Relaxed structures: Sc3Ru2Ga

Films of Sc3Ru2Ga were cut with (110) or (101) faces. Each has the bulk's composition, and bare surfaces. Indices refer to the conventional cell of the ordered crystal (P4/mmm). The in-plane lattice was held at the bulk's, and all atoms relaxed.

The (110) surface of Sc3Ru2Ga (P4/mmm), 9.1 Å film, relaxed in r2SCAN (VASP):
24
Lattice="9.6915 0 0 0 4.6166 0 0 0 19.8506" pbc="T T F"
Ga 4.846 0 6.445
Sc 3.102 2.308 6.414
Sc 6.59 2.308 6.414
Ru 1.616 0 6.605
Ru 8.076 0 6.605
Sc 0 2.308 6.585
Ga 4.846 2.308 8.748
Sc 0 0 8.803
Sc 3.106 0 8.765
Sc 6.586 0 8.765
Ru 1.652 2.308 8.761
Ru 8.039 2.308 8.761
Sc 0 2.308 11.048
Ru 1.652 0 11.089
Ga 4.846 0 11.103
Ru 8.039 0 11.089
Sc 3.106 2.308 11.085
Sc 6.586 2.308 11.085
Ru 1.616 2.308 13.246
Ru 8.076 2.308 13.246
Sc 0 0 13.266
Sc 3.102 0 13.436
Sc 6.59 0 13.436
Ga 4.846 2.308 13.405

The (110) surface of Sc3Ru2Ga (P4/mmm), 9.1 Å film, relaxed in PBEsol (VASP):
24
Lattice="9.6209 0 0 0 4.5671 0 0 0 19.8506" pbc="T T F"
Sc 3.056 2.284 6.43
Sc 6.565 2.284 6.43
Ga 4.81 0 6.505
Sc 0 2.284 6.608
Ru 1.599 0 6.658
Ru 8.022 0 6.658
Ga 4.81 2.284 8.725
Sc 0 0 8.819
Sc 3.083 0 8.784
Sc 6.538 0 8.784
Ru 1.638 2.284 8.768
Ru 7.983 2.284 8.768
Sc 0 2.284 11.031
Ru 1.638 0 11.082
Ga 4.81 0 11.126
Ru 7.983 0 11.082
Sc 3.083 2.284 11.067
Sc 6.538 2.284 11.067
Sc 0 0 13.243
Ru 1.599 2.284 13.193
Ru 8.022 2.284 13.193
Ga 4.81 2.284 13.346
Sc 3.056 0 13.42
Sc 6.565 0 13.42

The (101) surface of Sc3Ru2Ga (P4/mmm), 12.2 Å film, relaxed in r2SCAN (VASP):
24
Lattice="10.2266 0 0 0 3.2645 0 0 0 24.2254" pbc="T T F"
Sc 6.096 0 6.642
Ru 1.172 1.632 6.709
Ga 3.736 1.632 6.838
Sc 9.303 0 7.526
Ru 7.166 1.632 8.418
Sc 1.987 0 8.517
Sc 5.183 0 9.549
Ru 10.191 1.632 9.541
Sc 8.125 0 10.559
Ga 3.043 1.632 10.713
Sc 0.802 0 11.518
Ru 6.09 1.632 11.575
Sc 4.247 0 12.707
Ru 9.186 1.632 12.65
Ga 2.006 1.632 13.512
Sc 7.151 0 13.667
Sc 10.093 0 14.677
Ru 5.084 1.632 14.685
Sc 3.062 0 15.708
Ru 8.109 1.632 15.807
Sc 5.972 0 16.7
Ga 1.313 1.632 17.387
Ru 3.877 1.632 17.517
Sc 9.18 0 17.583

The (101) surface of Sc3Ru2Ga (P4/mmm), 12.2 Å film, relaxed in PBEsol (VASP):
24
Lattice="10.1485 0 0 0 3.2294 0 0 0 24.2254" pbc="T T F"
Sc 6.079 0 6.704
Ru 1.156 1.615 6.783
Ga 3.714 1.615 6.886
Sc 9.246 0 7.55
Ru 7.121 1.615 8.464
Sc 1.98 0 8.563
Sc 5.139 0 9.576
Ru 10.104 1.615 9.562
Sc 8.063 0 10.574
Ga 3.03 1.615 10.726
Sc 0.799 0 11.518
Ru 6.043 1.615 11.58
Ru 9.116 1.615 12.645
Sc 4.212 0 12.707
Ga 1.981 1.615 13.5
Sc 7.096 0 13.651
Sc 10.02 0 14.65
Ru 5.055 1.615 14.664
Sc 3.03 0 15.662
Ru 8.038 1.615 15.762
Sc 5.913 0 16.675
Ga 1.297 1.615 17.34
Ru 3.854 1.615 17.443
Sc 9.08 0 17.521
